Orthorhombic BaMg5Hg2 from first principles

This crystal was modelled from BaMg5Au2 (Immm) by replacing Au by Hg.

Method
We optimised the atoms and lattice with plane-wave r2SCAN in VASP, keeping the symmetry. For comparison we relaxed it with the machine-learned potential MACE-MPA-0.

Computing times, on virtual CPUs of a shared Intel Xeon server
Method | k-points | One run
r2SCAN (VASP) | 9×9×9 | not given
r2SCAN (GPAW) | 9×9×9 | 17 min on 8 CPUs
OFR2 (VASP) | 9×9×9 | not given
MACE-MPA-0 | n/a | under 1 s on 1 CPU
One run is the wall time to compute the 8-atom cell from scratch, at fixed geometry with those k-points, plus any analysis of its bands, orbitals and charges, which differs between methods.

The density of states is a broadened average over interpolated bands, and can be 20% or more from the value at the Fermi level itself.

Properties
Method | Formation energy (eV/atom) | Volume per atom (Å³) | Bulk modulus (GPa) | Density of states at E_F (states/eV per atom)
r2SCAN | −0.283 | 26.30 | n/a | 0.50
MACE-MPA-0 | −0.240 | 26.86 | 33 | n/a

It has no band gap in r2SCAN, and the states at the Fermi level are mainly Hg p and Mg p.

Stability
At 0 K, MACE-MPA-0 finds no imaginary vibration in a supercell of 64 atoms.

Structure
The crystal is orthorhombic (Immm). Its primitive cell in extended XYZ format, in Å:
8
Lattice="-2.276 4.171 5.5405 2.276 -4.171 5.5405 2.276 4.171 -5.5405" pbc="T T T"
Mg 0 4.171 0
Mg 0 1.535 3.819
Mg 2.276 2.636 1.721
Mg 2.276 2.636 -1.721
Mg 0 1.535 7.262
Ba 0 0 0
Hg 2.276 0 2.746
Hg 0 4.171 2.794